Crystal record: RhTeS2 (C2/m)

The starting structure is a calculated one from the Alexandria database (agm002780754).

r2SCAN: meta-GGA DFT (our DFT code), gave the structure
HSE06: hybrid DFT (our DFT code), relaxed for itself
PBEsol: plane-wave DFT (our DFT code), relaxed for itself
PET-OMat-S: machine-learned potential, relaxed for itself

Computing times, on virtual CPUs of a shared Intel Xeon server
Method | k-points | One run
r2SCAN (our DFT code) | 12×12×5 | 1.8 min on 1 CPU
r2SCAN (VASP) | 12×12×5 | not given
PBEsol (our DFT code) | 12×12×5 | 70 s on 1 CPU
r2SCAN+SOC (our DFT code) | 12×12×5 | 2.7 min on 2 CPUs
HSE06 (our DFT code) | 10×10×4 | 1.8 min on 2 CPUs
HISS (our DFT code) | 10×10×4 | 2.8 min on 2 CPUs
PET-OMat-S | n/a | under 1 s on 1 CPU
PBEsol+DMFT (w2dynamics) | 12×12×4 | not given
One run is the wall time to compute the 4-atom cell from scratch, at fixed geometry with those k-points, plus any analysis of its bands, orbitals and charges, which differs between methods. DMFT's k-points and times are for primitive cells, which can have fewer atoms, and one run covers its bands and all the iterations of its loop.

The formation energy's elemental references include the S8 molecule. The Fermi velocity is from interpolated bands, which at times puts it 10 to 20% too low. HSE06 tends to make a metal's bands too wide and its moments too large, so a GGA is often nearer to measurement. The density of states is a broadened average over interpolated bands, and can be 20% or more from the value at the Fermi level itself.

The crystal is monoclinic (C2/m). Its primitive cell in POSCAR format:
RhTeS2
1.0
-1.7823 -3.0979 0.0047
1.7823 -3.0979 0.0047
0 1.9769 7.6672
S Rh Te
2 1 1
Direct
0.3819 0.3819 0.154
0.6181 0.6181 0.846
0 0 0
0.5 0.5 0.5

Property | r2SCAN | HSE06 | PBEsol | PET-OMat-S
Formation energy (eV/atom) | −0.359 | −0.388 | −0.345 | −0.279
Volume per atom (Å³) | 21.17 | 20.86 | 20.62 | 21.44
Bulk modulus (GPa) | n/a | 100 | n/a | 85
Density of states at E_F (states/eV per atom) | 0.29 | 0.24 | 0.31 | n/a
Shear modulus (GPa) | n/a | 15 | n/a | 18
Debye temperature from elasticity (K) | n/a | 195 | n/a | 213
Highest phonon at Γ (cm⁻¹) | 360 | 373 | 361 | 341
Mean Fermi velocity (10⁵ m/s) | 6.3 | 7.3 | 6.0 | n/a

It has no band gap in r2SCAN, and the states at the Fermi level are mainly Te p. It has none in HSE06 or HISS either. Dynamical mean-field theory (PBEsol+DMFT in w2dynamics; U = 4.5 eV and J = 0.67 eV on Rh d; a static U of 3 eV on S p and 2 eV on Te p) describes the paramagnet at 600 K. Such results depend on U and J, and some true Mott insulators stay metals. The paramagnet is a Fermi liquid. It has a mass enhancement of 1.0 and no large unscreened d moment.

At 0 K, r2SCAN finds no imaginary vibration at the zone centre, though PBEsol finds almost no stiffness against one strain.